Relaxed structures: BaRuO3

In BaRuO3, one Ba atom in 8 (site 1 of 2) was replaced by Ca or Cs. All runs used one cell of 40 atoms, in which the atoms and the lattice relaxed.

Ca substituting for Ba (site 1 of 2) in BaRuO3 (P63/mmc), 1 in 8, relaxed in r2SCAN (VASP) (doubtful: the result may have an error that comes from the set-up or the analysis):
40
Lattice="5.705 0 0 -2.8525 4.9407 0 0 0 18.9678" pbc="T T T"
Ru 2.855 1.645 1.101
Ba 0.003 3.292 2.295
O 1.601 0.772 2.397
O 4.238 0.995 2.397
O 2.727 3.167 2.397
Ru 2.855 1.645 3.628
Ba -2.85 4.938 4.682
O 1.4 2.418 4.754
O -1.452 2.519 4.754
O 0.061 4.938 4.754
Ru 0.003 3.292 5.864
Ba 2.855 1.645 7.111
O -0.02 1.741 7.123
O 1.357 4.047 7.123
O -1.329 4.087 7.123
Ru 0.003 3.292 8.372
O -1.434 2.486 9.496
O 1.419 2.45 9.496
Ba -2.85 4.938 9.477
O 0.023 4.939 9.496
Ru 2.855 1.645 10.614
O 1.526 0.85 11.874
O 4.209 0.891 11.874
O 2.832 3.194 11.874
Ba 0.003 3.292 11.871
Ru 2.855 1.645 13.129
Ba -2.85 4.938 14.221
O 1.391 2.414 14.254
O -1.451 2.528 14.254
O 0.069 4.932 14.254
Ru 0.003 3.292 15.377
Ba 2.855 1.645 16.601
O -0.129 1.712 16.629
O 1.437 3.967 16.629
O -1.299 4.196 16.629
Ru 0.003 3.292 17.885
Ca -2.85 4.938 18.373
O 3.233 0.017 18.948
O 1.257 2.131 18.948
O 4.076 2.786 18.948

Ca substituting for Ba (site 1 of 2) in BaRuO3 (P63/mmc), 1 in 8, relaxed in PBEsol (VASP) (doubtful: the result may have an error that comes from the set-up or the analysis):
40
Lattice="5.6467 0 0 -2.8233 4.8902 0 0 0 18.902" pbc="T T T"
Ru 2.826 1.628 1.094
Ba 0.003 3.258 2.279
O 1.581 0.758 2.394
O 4.202 0.984 2.394
O 2.695 3.141 2.394
Ru 2.826 1.628 3.624
Ba -2.821 4.888 4.646
O 1.385 2.39 4.742
O -1.44 2.495 4.742
O 0.063 4.889 4.742
Ru 0.003 3.258 5.838
Ba 2.826 1.628 7.082
O -0.022 1.719 7.103
O -1.318 4.048 7.103
O 1.348 4.006 7.103
Ru 0.003 3.258 8.355
Ba -2.821 4.888 9.434
O 1.404 2.423 9.466
O -1.42 2.462 9.466
O 0.025 4.888 9.466
Ru 2.826 1.628 10.573
O 1.507 0.837 11.835
O 4.171 0.881 11.835
O 2.801 3.166 11.835
Ba 0.003 3.258 11.829
Ru 2.826 1.628 13.094
O 1.374 2.387 14.204
O -1.437 2.506 14.204
Ba -2.821 4.888 14.164
O 0.071 4.881 14.204
Ru 0.003 3.258 15.316
Ba 2.826 1.628 16.547
O -0.131 1.692 16.566
O 1.425 3.925 16.566
O -1.286 4.156 16.566
Ru 0.003 3.258 17.833
Ca -2.821 4.888 18.286
O 3.224 0.018 18.882
O 1.233 2.088 18.882
O 4.021 2.778 18.882

Cs substituting for Ba (site 1 of 2) in BaRuO3 (P63/mmc), 1 in 8, relaxed in r2SCAN (VASP):
{"group": "P-3m1", "cell": {"a": 5.766, "c": 18.936}, "sites": [["Ba", "1b", 0, 0, 0.5], ["Ba", "2c", 0, 0, 0.2491], ["Ba", "2d", "1/3", "2/3", 0.1225], ["Ba", "2d", "1/3", "2/3", 0.6245], ["Cs", "1a", 0, 0, 0], ["O", "3e", 0, 0.5, 0], ["O", "3f", 0, 0.5, 0.5], ["O", "6i", 0.0014, 0.5007, 0.2514], ["O", "6i", 0.1774, 0.3548, 0.3755], ["O", "6i", 0.1817, 0.3634, 0.8727], ["Ru", "2d", "1/3", "2/3", 0.3091], ["Ru", "2d", "1/3", "2/3", 0.4414], ["Ru", "2d", "1/3", "2/3", 0.8068], ["Ru", "2d", "1/3", "2/3", 0.9424]]}

Cs substituting for Ba (site 1 of 2) in BaRuO3 (P63/mmc), 1 in 8, relaxed in PBEsol (VASP):
{"group": "P-3m1", "cell": {"a": 5.708, "c": 18.847}, "sites": [["Ba", "1b", 0, 0, 0.5], ["Ba", "2c", 0, 0, 0.2482], ["Ba", "2d", "1/3", "2/3", 0.1222], ["Ba", "2d", "1/3", "2/3", 0.6247], ["Cs", "1a", 0, 0, 0], ["O", "3e", 0, 0.5, 0], ["O", "3f", 0, 0.5, 0.5], ["O", "6i", 0.0013, 0.5007, 0.2513], ["O", "6i", 0.1769, 0.3538, 0.3755], ["O", "6i", 0.1807, 0.3613, 0.8729], ["Ru", "2d", "1/3", "2/3", 0.3087], ["Ru", "2d", "1/3", "2/3", 0.4418], ["Ru", "2d", "1/3", "2/3", 0.8066], ["Ru", "2d", "1/3", "2/3", 0.9426]]}
